Crystal record: Mg3ZnS3Te (R3m)

This crystal was modelled from Cd3ZnS3Te (R3m; itself made from Cd3ZnS4 by substitution) by replacing Cd by Mg.

HSE06: hybrid DFT (our DFT code), gave the structure
r2SCAN: meta-GGA DFT (our DFT code), relaxed for itself
PBEsol+U: plane-wave DFT (VASP; U = 5 eV on Zn d), relaxed for itself

Computing times, on virtual CPUs of a shared AMD EPYC server
Method | k-points | One run
HSE06 (our DFT code) | 5×5×5 | 76 s on 2 CPUs
r2SCAN (our DFT code) | 5×5×5 | 39 s on 1 CPU
PBEsol+U (VASP) | 5×5×5 | not given
r2SCAN+rVV10 (our DFT code) | 5×5×5 | 20 s on 1 CPU
TASK (GPAW) | 5×5×5 | not given
HISS (our DFT code) | 3×3×3 | 55 s on 1 CPU
One run is the wall time to compute the 8-atom cell from scratch, at fixed geometry with those k-points, plus any analysis of its bands, orbitals and charges, which differs between methods. Semilocal runs correct the energies, forces and stresses of HISS (our DFT code) for a coarse k-mesh, and a single run's time leaves them out.

Spin-orbit coupling is left out of the properties listed below, though the crystal holds Te. The formation energy's elemental references include the S8 molecule.

The crystal is trigonal (R3m). Its primitive cell in extended XYZ format, in Å:
8
Lattice="4.0924 2.3628 3.3588 -4.0924 2.3628 3.3588 0 -4.7255 3.3588" pbc="T T T"
S -2.094 1.209 4.192
S 2.094 1.209 4.192
S 0 -2.418 4.192
Zn 0 0 0.137
Mg 1.909 -1.102 3.299
Mg 0 2.205 3.299
Mg -1.909 -1.102 3.299
Te 0 0 7.619

Mg has 3 S at 2.47 to 2.48 and 1 Te at 2.70 Å; Zn has 3 S at 2.41 and 1 Te at 2.59 Å.

At 0 K, HSE06 finds no imaginary vibration at the zone centre.

Band gap (eV): HSE06 gives 2.76, r2SCAN gives 2.32, PBEsol+U gives 1.73
Formation energy (eV/atom): HSE06 gives −1.244, r2SCAN gives −1.298
Volume per atom (Å³): HSE06 gives 24.36, r2SCAN gives 24.25, PBEsol+U gives 23.84
Harmonic-mean electron mass (m_e): r2SCAN gives 0.289, PBEsol+U gives 0.258

In HSE06 the gap is direct. TASK in the program GPAW disagrees on the band gap, giving 3.48 eV.